Relaxed structures: LuScSi2O7

One point defect at a time was put into LuScSi2O7: O vacancy (site 3 of 4); Si vacancy; Lu interstitial. The perfect cell has 33 atoms. Its lattice was held, and the atoms relaxed.

A neutral O vacancy (site 3 of 4) in LuScSi2O7 (C2), 33-atom cell, relaxed in PBEsol:
{"group": "C2", "cell": {"a": 12.573, "b": 8.63, "c": 7.273, "beta": 93.81}, "sites": [["Lu", "2b", 0, 0.9707, 0.5], ["Lu", "4c", 0.1707, 0.4716, 0.1712], ["O", "4c", 0.0027, 0.5094, 0.2783], ["O", "4c", 0.016, 0.8191, 0.2623], ["O", "4c", 0.0456, 0.1649, 0.6834], ["O", "4c", 0.1112, 0.6644, 0.9993], ["O", "4c", 0.1537, 0.3196, 0.407], ["O", "4c", 0.1605, 0.0066, 0.9532], ["O", "4c", 0.1644, 0.6968, 0.6648], ["O", "4c", 0.1669, 0.3117, 0.9463], ["O", "4c", 0.1677, 0.0085, 0.391], ["O", "4c", 0.2268, 0.6681, 0.3334], ["Sc", "2b", 0, 0.3522, 0.5], ["Sc", "4c", 0.1703, 0.8509, 0.1678], ["Si", "4c", 0.0606, 0.6685, 0.7862], ["Si", "4c", 0.0848, 0.1626, 0.9055], ["Si", "4c", 0.2303, 0.169, 0.4508]]}

A neutral Si vacancy in LuScSi2O7 (C2), 33-atom cell, spin-polarized, relaxed in PBEsol:
32
Lattice="5.6346 0 4.5979 4.2891 -4.3149 -4.5958 4.2891 4.3149 -4.5958" pbc="T T T"
Si 9.687 -0.011 -7.311
O 8.127 -0.23 -6.915
Si 6.554 -0.02 -6.506
O 10.537 -0.017 -5.924
O 6.203 -1.31 -5.558
O 6.36 1.362 -5.647
Sc 4.346 -1.554 -4.586
Sc 7.642 2.636 -4.598
Lu 7.601 -2.619 -4.529
O 8.895 1.316 -3.654
O 8.99 -1.295 -3.599
O 5.811 3.025 -3.644
O 5.612 -2.925 -3.533
O 11.403 -0.003 -3.334
O 4.724 0.108 -3.326
Si 8.659 0.018 -2.684
O 7.092 -0.132 -2.27
Si 5.519 0.04 -1.902
O 2.791 0.004 -1.276
O 9.531 0.042 -1.303
O 8.207 2.456 -1.083
O 5.156 -1.299 -1.013
O 5.26 1.372 -0.988
O 8.606 -2.638 -0.926
Lu 9.961 1.795 -0.098
Lu 6.639 -2.632 -0.039
Sc 6.549 2.691 0.022
O 7.986 -1.279 0.986
O 7.796 1.395 1.067
O 4.059 -0.074 1.168
Si 7.582 0.008 1.917
O 6.062 -0.224 2.576

A neutral Lu interstitial in LuScSi2O7 (C2), 33-atom cell, spin-polarized, relaxed in PBEsol:
34
Lattice="5.6346 0 4.5979 4.2891 -4.3149 -4.5958 4.2891 4.3149 -4.5958" pbc="T T T"
Si 9.497 0.168 -7.123
Si 6.439 0.022 -6.437
O 8.054 0.44 -6.385
O 10.516 -0.097 -5.867
O 5.965 1.482 -5.908
O 6.212 -1.267 -5.486
Sc 7.69 2.3 -5.116
Lu 7.514 -2.782 -4.675
Sc 4.289 -1.638 -4.596
Lu 4.289 1.687 -4.596
O 8.836 -1.459 -3.597
O 5.545 -2.926 -3.547
O 8.964 1.258 -3.549
O 11.575 -0.213 -3.354
O 4.724 -0.123 -3.278
O 5.212 3.085 -3.315
Si 8.682 -0.123 -2.713
O 7.106 0.029 -2.297
Lu 7.106 2.339 -2.297
Si 5.531 -0.123 -1.881
O 9.489 -0.123 -1.315
O 9.001 3.085 -1.279
O 2.637 -0.213 -1.239
O 8.668 -2.926 -1.047
O 5.377 -1.459 -0.997
O 5.248 1.258 -1.045
Lu 6.699 -2.782 0.081
Sc 6.523 2.3 0.522
O 8 -1.267 0.892
O 3.697 -0.097 1.274
O 8.248 1.482 1.315
Si 7.774 0.022 1.843
O 6.159 0.44 1.792
Si 4.716 0.168 2.53
